Computed properties of LiAu2SbS4 (I-4)

LiAu2SbS4 was modelled from LiAg2SbS4 (I-4) by replacing Ag by Au.

We optimised the atoms and lattice with plane-wave r2SCAN in our DFT code, keeping the symmetry. For comparison we relaxed it with the hybrid HSE06 (VASP) and PBEsol (our DFT code).

Computing times, on virtual CPUs of a shared AMD EPYC server
Method | k-points | One run
r2SCAN (our DFT code) | 6×6×6 | 62 s on 1 CPU
PBEsol (our DFT code) | 6×6×6 | 43 s on 1 CPU
MS2 (GPAW) | 6×6×6 | not given
HSE12s (our DFT code) | 3×3×3 | 72 s on 1 CPU
HSE06 (VASP) | 3×3×3 | not given
One run is the wall time to compute the 8-atom cell from scratch, at fixed geometry with those k-points, plus any analysis of its bands, orbitals and charges, which differs between methods. Semilocal runs correct the energies, forces and stresses of HSE12s (our DFT code) and HSE06 (VASP) for a coarse k-mesh, and a single run's time leaves them out.

A machine-learned potential finds that this structure, once disturbed, distorts and gains at least 68 meV per atom. Spin-orbit coupling is left out of the properties listed below, though the crystal holds Sb. The formation energy's elemental references include the S8 molecule. The HSE06 k-mesh is coarse, which can put its gap about 0.05 eV off.

Property | r2SCAN | HSE06 | PBEsol
Band gap (eV) | 0.21 | 0.96 | 0.00
Formation energy (eV/atom) | −0.299 | −0.263 | −0.234
Volume per atom (Å³) | 22.88 | 22.87 | 22.37
Harmonic-mean electron mass (m_e) | n/a | 0.183 | n/a
Harmonic-mean hole mass (m_e) | n/a | 0.51 | n/a
Highest TO phonon at Γ (cm⁻¹) | 350 | n/a | 349

The r2SCAN gap is so narrow that the bands may be crossed or inverted. SOGGA11 in the program VASP disagrees on the formation energy, giving −0.026 eV/atom.

At 0 K, r2SCAN finds it unstable, with imaginary vibration at the zone centre (down to 37i cm⁻¹).

The crystal is tetragonal (I-4). Its primitive cell in fractional coordinates:
a, b, c = 6.966, 6.966, 6.966 Å; α, β, γ = 131.98°, 131.98°, 70.25°
Li 0 0 0
S 0.6364 0.1283 0.0169
S 0.8717 0.8886 0.5081
S 0.1114 0.6195 0.9831
S 0.3805 0.3636 0.4919
Au 0.5 0.5 0
Au 0.25 0.75 0.5
Sb 0.75 0.25 0.5

Li has 4 S at 2.44 Å; Sb has 4 S at 2.40 Å; Au has 4 S at 2.49 to 2.51 Å.